Relaxed structures: NbS2

The amount of Sc in NbS2 was varied, by putting it in place of one Nb atom in cells of 24 and 12 atoms. In each cell the atoms and the lattice relaxed.

Sc substituting for Nb in NbS2 (P63/mmc), 12.5% Sc, relaxed in r2SCAN+D3(BJ) (our DFT code):
{"group": "P-6m2", "cell": {"a": 6.724, "c": 11.952}, "sites": [["Nb", "1b", 0, 0, 0.5], ["Nb", "3j", 0.0179, 0.5089, 0], ["Nb", "3k", 0.0119, 0.5059, 0.5], ["S", "2h", "1/3", "2/3", 0.3671], ["S", "2i", "2/3", "1/3", 0.1253], ["S", "6n", 0.1706, 0.3411, 0.1323], ["S", "6n", 0.3356, 0.1678, 0.3723], ["Sc", "1a", 0, 0, 0]]}

Sc substituting for Nb in NbS2 (P63/mmc), 12.5% Sc, relaxed in rVV10 (our DFT code):
{"group": "P-6m2", "cell": {"a": 6.804, "c": 11.958}, "sites": [["Nb", "1b", 0, 0, 0.5], ["Nb", "3j", 0.0164, 0.5082, 0], ["Nb", "3k", 0.0013, 0.5007, 0.5], ["S", "2h", "1/3", "2/3", 0.3689], ["S", "2i", "2/3", "1/3", 0.127], ["S", "6n", 0.1705, 0.341, 0.1338], ["S", "6n", 0.3336, 0.1668, 0.3692], ["Sc", "1a", 0, 0, 0]]}

Sc substituting for Nb in NbS2 (P63/mmc), 12.5% Sc, relaxed in HSE06+D3(BJ) (our DFT code):
{"group": "P-6m2", "cell": {"a": 6.625, "c": 11.469}, "sites": [["Nb", "1b", 0, 0, 0.5], ["Nb", "3j", 0.019, 0.5095, 0], ["Nb", "3k", 0.0137, 0.5069, 0.5], ["S", "2h", "1/3", "2/3", 0.3616], ["S", "2i", "2/3", "1/3", 0.1298], ["S", "6n", 0.1705, 0.341, 0.1375], ["S", "6n", 0.3368, 0.1684, 0.3678], ["Sc", "1a", 0, 0, 0]]}

Sc substituting for Nb in NbS2 (P63/mmc), 12.5% Sc, relaxed in LDA (SIESTA):
{"group": "P-6m2", "cell": {"a": 6.614, "c": 11.338}, "sites": [["Nb", "1b", 0, 0, 0.5], ["Nb", "3j", 0.0131, 0.5065, 0], ["Nb", "3k", 0.0058, 0.5029, 0.5], ["S", "2h", "1/3", "2/3", 0.3611], ["S", "2i", "2/3", "1/3", 0.133], ["S", "6n", 0.1705, 0.341, 0.1396], ["S", "6n", 0.3346, 0.1673, 0.3641], ["Sc", "1a", 0, 0, 0]]}

Sc substituting for Nb in NbS2 (P63/mmc), 25% Sc, relaxed in r2SCAN+D3(BJ) (our DFT code):
12
Lattice="3.4043 0 0 -1.7022 2.9482 0 0 0 22.9326" pbc="T T T"
S 0 1.965 1.366
Sc 0 0 2.867
S 0 1.965 4.367
S 1.702 0.983 6.924
Nb 0 0 8.445
S 1.702 0.983 9.976
S 0 1.965 12.806
Nb 0 0 14.333
S 0 1.965 15.859
S 1.702 0.983 18.69
Nb 0 0 20.22
S 1.702 0.983 21.742

Sc substituting for Nb in NbS2 (P63/mmc), 25% Sc, relaxed in rVV10 (our DFT code):
12
Lattice="3.4473 0 0 -1.7236 2.9854 0 0 0 23.1566" pbc="T T T"
S 0 1.99 1.377
Sc 0 0 2.895
S 0 1.99 4.412
S 1.724 0.995 7.011
Nb 0 0 8.556
S 1.724 0.995 10.108
S 0 1.99 12.925
Nb 0 0 14.473
S 0 1.99 16.021
S 1.724 0.995 18.838
Nb 0 0 20.39
S 1.724 0.995 21.935

Sc substituting for Nb in NbS2 (P63/mmc), 25% Sc, relaxed in HSE06+D3(BJ) (our DFT code):
12
Lattice="3.3436 0 0 -1.6718 2.8957 0 0 0 22.0815" pbc="T T T"
S 0 1.93 1.26
Sc 0 0 2.76
S 0 1.93 4.261
S 1.672 0.965 6.619
Nb 0 0 8.142
S 1.672 0.965 9.673
S 0 1.93 12.275
Nb 0 0 13.801
S 0 1.93 15.327
S 1.672 0.965 17.929
Nb 0 0 19.46
S 1.672 0.965 20.983

Sc substituting for Nb in NbS2 (P63/mmc), 25% Sc, relaxed in LDA (SIESTA):
12
Lattice="3.3392 0 0 -1.6696 2.8918 0 0 0 22.1629" pbc="T T T"
S 0 1.928 1.238
Sc 0 0 2.77
S 0 1.928 4.303
S 1.67 0.964 6.669
Nb 0 0 8.204
S 1.67 0.964 9.745
S 0 1.928 12.315
Nb 0 0 13.852
S 0 1.928 15.389
S 1.67 0.964 17.958
Nb 0 0 19.5
S 1.67 0.964 21.034
